Hexagonal CsLaTi2S6 from first principles

This crystal was built from CsLaZr2Se6 (P-6m2; itself made from BaZrSe3 by substitution) by replacing Zr by Ti, then replacing Se by S.

Method
Structure relaxed by PBEsol in the program VASP. Relaxed separately: the machine-learned potential SevenNet-l3i5.

Computing times, on virtual CPUs of a shared server
Method | k-points | One run
PBEsol (VASP) | 5×5×5 | 2 min on 1 CPU
SevenNet-l3i5 | n/a | under 1 s on 1 CPU
One run is the wall time to compute the 10-atom cell from scratch, at fixed geometry with those k-points, plus any analysis of its bands, orbitals and charges, which differs between methods.

A machine-learned potential finds that this structure, once disturbed, distorts and gains at least 99 meV per atom. The density of states is a broadened average over interpolated bands, and can be 20% or more from the value at the Fermi level itself. The formation energy's elemental references include the S8 molecule.

Structure
The crystal is hexagonal (P-6m2). Its primitive cell in POSCAR format:
CsLaTi2S6
1.0
6.5681 0 0
-3.284 5.6881 0
0 0 5.6586
S Ti Cs La
6 2 1 1
Direct
0.8323 0.6646 0.5
0.3354 0.1677 0.5
0.8323 0.1677 0.5
0.1742 0.3483 0
0.6517 0.8258 0
0.1742 0.8258 0
0 0 0.7554
0 0 0.2446
0.6667 0.3333 0
0.3333 0.6667 0.5

Properties
Formation energy (eV/atom): PBEsol gives −1.453, SevenNet-l3i5 gives −1.396
Volume per atom (Å³): PBEsol gives 21.14, SevenNet-l3i5 gives 22.81
Density of states at E_F (states/eV per atom): PBEsol gives 0.28

It has no band gap in PBEsol, and the states at the Fermi level are mainly S p and Ti d.

Stability
At 0 K, SevenNet-l3i5 finds it unstable, with imaginary vibration at the zone centre (down to 131i cm⁻¹).